Computed properties of Zr2TiSb (P4/mmm)

This crystal was derived from Zr2TiSn (P4/mmm) by replacing Sn by Sb.

Our DFT code relaxed the cell in r2SCAN, with our DFT code's soft PAW datasets, plane waves to 500 eV, Gaussian smearing of 0.1 eV. A copy was also relaxed with PBEsol (our DFT code).

Computing times, on virtual CPUs of a shared AMD EPYC server
Method | k-points | One run
r2SCAN (our DFT code) | 9×9×8 | 32 s on 1 CPU
r2SCAN (VASP) | 9×9×8 | not given
PBEsol (our DFT code) | 9×9×8 | 19 s on 1 CPU
r2SCAN+D3(BJ)-ATM (our DFT code) | 9×9×8 | 14 s on 1 CPU
SCAN+rVV10 (VASP) | 9×9×8 | not given
HSE06 (our DFT code) | 7×7×7 | 40 s on 2 CPUs
HSE12s (our DFT code) | 7×7×7 | 44 s on 2 CPUs
One run is the wall time to compute the 4-atom cell from scratch, at fixed geometry with those k-points, plus any analysis of its bands, orbitals and charges, which differs between methods.

The plasma energy is the unscreened one, from the bands' slopes on the Fermi surface, which was sampled on a fine grid of its own, and not on the k-mesh. It is not the plasmon's energy, which is shifted by transitions between bands. Among metals that have been measured, Drude fits to optical data mostly come within 10% of such values for simple and noble metals. They are up to about 40% lower for transition metals and their compounds, and lower still for strongly correlated ones. The mean over directions is a root mean square. The product ρλ of resistivity and mean free path follows from the Fermi surface alone, which was sampled on a fine grid of its own, and not on the k-mesh. It assumes one mean free path λ for all electrons, and gives neither ρ nor λ by itself. The smaller it is, the less resistivity a thin film's or wire's surfaces add. As a guide to real films it is rough: among metals that have been measured, fits to resistivity against thickness match it for some, and are larger for most, at times tenfold. The mean over directions is a harmonic one.

data_Zr2TiSb
_symmetry_space_group_name_H-M 'P4/mmm'
_symmetry_Int_Tables_number 123
_cell_length_a 4.227
_cell_length_b 4.227
_cell_length_c 4.598
_cell_angle_alpha 90
_cell_angle_beta 90
_cell_angle_gamma 90
loop_
_atom_site_label
_atom_site_fract_x
_atom_site_fract_y
_atom_site_fract_z
Ti1 0 0 0
Zr1 0 0.5 0.5
Sb1 0.5 0.5 0

At 0 K, PBEsol finds an imaginary vibration in a supercell of 864 atoms, which may only come from too few k-points.

Property | r2SCAN | PBEsol
Formation energy (eV/atom) | −0.440 | −0.441
Volume per atom (Å³) | 20.54 | 19.85
Drude plasma energy (mean over directions), in eV | 4.33 | 4.45
Resistivity times mean free path, ρλ (mean over directions), in 10⁻¹⁶ Ω m² | 11.4 | 10.1

It has no band gap in r2SCAN, and the states at the Fermi level are mainly Zr d and Ti d. It has none in HSE06 or HSE12s either.